Relaxed structures: Ta2O5

One point defect at a time was put into Ta2O5: C interstitial; Li interstitial; Au interstitial. The perfect cell has 28 atoms. Its lattice was held, and the atoms relaxed.

A neutral C interstitial in Ta2O5 (Cmmm), 28-atom cell, relaxed in r2SCAN (VASP):
29
Lattice="0 -7.7295 0 1.9732 3.8647 6.513 -7.6895 3.8647 0.0599" pbc="T T T"
O -1.057 -3.917 0.701
O -4.84 -0.05 0.822
O -4.831 -3.936 0.919
O -1.011 -0.066 0.854
Ta -6.782 -0.156 1.257
O -2.887 1.859 1.346
Ta -2.906 -3.99 1.383
O -6.798 -2.011 1.405
O -2.909 -2.007 1.358
Ta -2.966 -0.124 1.386
O -6.799 1.827 1.436
Ta -6.738 3.704 1.411
O 0.906 -0.047 3.236
C 0.322 -3.914 3.251
O -6.075 -0.054 3.291
O -2.965 -0.033 3.293
O -2.884 3.806 3.274
O 0.964 -1.954 5.113
Ta 0.909 0.064 5.132
O 0.947 1.941 5.093
O -2.909 -1.956 5.222
Ta -2.91 0.028 5.174
O -2.928 1.914 5.244
Ta -2.853 3.892 5.171
Ta 0.96 -3.807 5.287
O -0.996 -0.031 5.639
O -4.827 3.838 5.686
O -4.776 -0.054 5.811
O -0.993 3.83 5.78

A neutral C interstitial in Ta2O5 (Cmmm), 28-atom cell, relaxed in PBEsol (VASP):
29
Lattice="0 -7.731 0 1.9734 3.8655 6.4934 -7.6908 3.8655 0.0599" pbc="T T T"
O -1.055 -3.92 0.703
O -4.838 -0.051 0.822
O -4.833 -3.934 0.914
O -1.01 -0.064 0.852
Ta -6.781 -0.142 1.25
O -2.887 1.861 1.342
Ta -2.906 -3.977 1.372
O -6.796 -2.008 1.408
O -2.903 -2.005 1.352
Ta -2.964 -0.111 1.379
O -6.798 1.83 1.432
Ta -6.741 3.718 1.4
C 0.317 -3.913 3.239
O 0.892 -0.049 3.225
O -6.08 -0.052 3.28
O -2.965 -0.036 3.285
O -2.888 3.809 3.264
O 0.964 -1.958 5.091
Ta 0.912 0.05 5.121
O 0.95 1.939 5.071
O -2.912 -1.958 5.214
Ta -2.909 0.015 5.168
O -2.929 1.911 5.231
Ta -2.852 3.88 5.16
Ta 0.96 -3.82 5.272
O -0.994 -0.031 5.628
O -4.828 3.836 5.666
O -4.778 -0.052 5.79
O -0.992 3.829 5.759

A neutral Li interstitial in Ta2O5 (Cmmm), 28-atom cell, relaxed in r2SCAN (VASP):
29
Lattice="0 -7.7295 0 1.9732 3.8647 6.513 -7.6895 3.8647 0.0599" pbc="T T T"
O -0.988 -3.867 0.826
O -0.988 -0.04 0.826
O -4.834 -3.879 0.901
O -4.834 -0.028 0.901
O -2.906 -1.953 1.349
Ta -2.908 -3.883 1.387
Ta -6.743 0.008 1.378
Ta -2.908 -0.024 1.387
O -6.738 1.912 1.409
O -2.88 1.912 1.354
Ta -6.743 3.815 1.378
O -6.802 -1.953 1.457
O 0.854 -3.924 3.255
O -2.863 -0.019 3.29
O 0.854 0.018 3.255
Li 0.506 1.912 3.257
O -2.863 3.842 3.29
O 0.943 1.912 5.105
Ta 0.962 -3.857 5.195
O -2.894 -1.953 5.238
O 0.999 -1.953 5.162
Ta -2.869 -0.023 5.189
Ta 0.962 -0.049 5.195
O -2.873 1.912 5.232
Ta -2.869 3.846 5.189
O -4.796 -0.025 5.733
O -0.951 -0.033 5.694
O -4.796 3.848 5.733
O -0.951 3.856 5.694

A neutral Li interstitial in Ta2O5 (Cmmm), 28-atom cell, relaxed in PBEsol (VASP):
29
Lattice="0 -7.731 0 1.9734 3.8655 6.4934 -7.6908 3.8655 0.0599" pbc="T T T"
O -0.987 -3.869 0.825
O -0.987 -0.039 0.825
O -4.833 -3.879 0.896
O -4.833 -0.028 0.896
O -2.904 -1.954 1.344
Ta -2.909 -3.883 1.378
O -6.795 -1.954 1.446
Ta -6.745 0.007 1.369
Ta -2.909 -0.024 1.378
O -6.735 1.912 1.399
O -2.878 1.912 1.352
Ta -6.745 3.816 1.369
O 0.848 -3.918 3.245
O 0.848 0.011 3.245
Li 0.495 1.912 3.247
O -2.872 -0.021 3.281
O -2.872 3.845 3.281
O 0.949 1.912 5.096
Ta 0.962 -3.859 5.183
O -2.891 -1.954 5.225
O 1.001 -1.954 5.15
Ta -2.87 -0.023 5.18
Ta 0.962 -0.049 5.183
O -2.868 1.912 5.215
Ta -2.87 3.847 5.18
O -4.796 -0.023 5.716
O -0.95 -0.033 5.677
O -4.796 3.847 5.716
O -0.95 3.857 5.677

A neutral Au interstitial in Ta2O5 (Cmmm), 28-atom cell, relaxed in r2SCAN (VASP):
{"group": "C2/m", "cell": {"a": 13.611, "b": 7.729, "c": 8.711, "beta": 122.13}, "sites": [["Au", "2c", 0, 0, 0.5], ["O", "4i", 0.0108, 0.5, 0.8335], ["O", "4i", 0.0164, 0, 0.7695], ["O", "4i", 0.2401, 0, 0.691], ["O", "4i", 0.2413, 0.5, 0.6663], ["O", "8j", 0.1072, 0.2302, 0.0887], ["O", "8j", 0.1361, 0.2727, 0.7681], ["O", "8j", 0.1383, 0.2556, 0.407], ["Ta", "8j", 0.0186, 0.2535, 0.823], ["Ta", "8j", 0.2372, 0.2535, 0.6785]]}

A neutral Au interstitial in Ta2O5 (Cmmm), 28-atom cell, relaxed in PBEsol (VASP):
{"group": "C2/m", "cell": {"a": 13.573, "b": 7.731, "c": 8.697, "beta": 121.99}, "sites": [["Au", "2a", 0, 0, 0], ["O", "4i", 0.0108, 0.5, 0.3323], ["O", "4i", 0.0153, 0, 0.2629], ["O", "4i", 0.2407, 0.5, 0.1665], ["O", "4i", 0.2411, 0, 0.1915], ["O", "8j", 0.1068, 0.229, 0.5886], ["O", "8j", 0.1376, 0.2722, 0.2713], ["O", "8j", 0.1387, 0.2564, 0.9069], ["Ta", "8j", 0.0181, 0.2532, 0.3229], ["Ta", "8j", 0.2371, 0.2531, 0.178]]}
